Relaxed structures: MgZn2O3

Films of MgZn2O3 with (001) faces were cut to different thicknesses. Each has the bulk's composition, and bare surfaces. Indices refer to the conventional cell of the ordered crystal (Immm). On the cubic axes of the simpler crystal in which Zn and Mg aren't told apart, (001) is of the type {110}. The in-plane lattice was held at the bulk's, and all atoms relaxed.

The (001) surface of MgZn2O3 (Immm), 4.5 Å film, relaxed in PBEsol (GPAW):
6
Lattice="4.2506 0 0 0 3.0103 0 0 0 16.0244" pbc="T T F"
Zn 0 0 6.576
O 2.125 0 6.582
O 0 1.505 8.012
Mg 2.125 1.505 8.012
Zn 0 0 9.449
O 2.125 0 9.442

The (001) surface of MgZn2O3 (Immm), 9.0 Å film, relaxed in PBEsol (GPAW):
12
Lattice="4.2506 0 0 0 3.0103 0 0 0 20.5295" pbc="T T F"
Zn 0 0 6.614
O 2.125 0 6.587
Mg 2.125 1.505 7.921
O 0 1.505 7.994
O 2.125 0 9.501
Zn 0 0 9.569
O 0 1.505 11.028
Zn 2.125 1.505 10.96
O 2.125 0 12.535
Mg 0 0 12.609
O 0 1.505 13.942
Zn 2.125 1.505 13.915

The (001) surface of MgZn2O3 (Immm), 13.5 Å film, relaxed in PBEsol (GPAW):
18
Lattice="4.2506 0 0 0 3.0103 0 0 0 25.0345" pbc="T T F"
Zn 0 0 6.612
O 2.125 0 6.591
Mg 2.125 1.505 7.931
O 0 1.505 7.997
O 2.125 0 9.501
Zn 0 0 9.554
O 0 1.505 11.039
Zn 2.125 1.505 10.995
Mg 0 0 12.517
O 2.125 0 12.517
O 0 1.505 13.995
Zn 2.125 1.505 14.04
Zn 0 0 15.481
O 2.125 0 15.534
O 0 1.505 17.037
Mg 2.125 1.505 17.104
Zn 0 0 18.422
O 2.125 0 18.443

The (001) surface of MgZn2O3 (Immm), 18.0 Å film, relaxed in PBEsol (GPAW):
24
Lattice="4.2506 0 0 0 3.0103 0 0 0 29.5395" pbc="T T F"
Zn 0 0 6.615
O 2.125 0 6.594
Mg 2.125 1.505 7.933
O 0 1.505 8
O 2.125 0 9.504
Zn 0 0 9.557
O 0 1.505 11.041
Zn 2.125 1.505 10.993
Mg 0 0 12.526
O 2.125 0 12.52
O 0 1.505 13.994
Zn 2.125 1.505 14.025
Zn 0 0 15.514
O 2.125 0 15.545
O 0 1.505 17.019
Mg 2.125 1.505 17.014
Zn 0 0 18.547
O 2.125 0 18.498
O 0 1.505 20.036
Zn 2.125 1.505 19.982
O 2.125 0 21.539
Mg 0 0 21.607
O 0 1.505 22.945
Zn 2.125 1.505 22.924
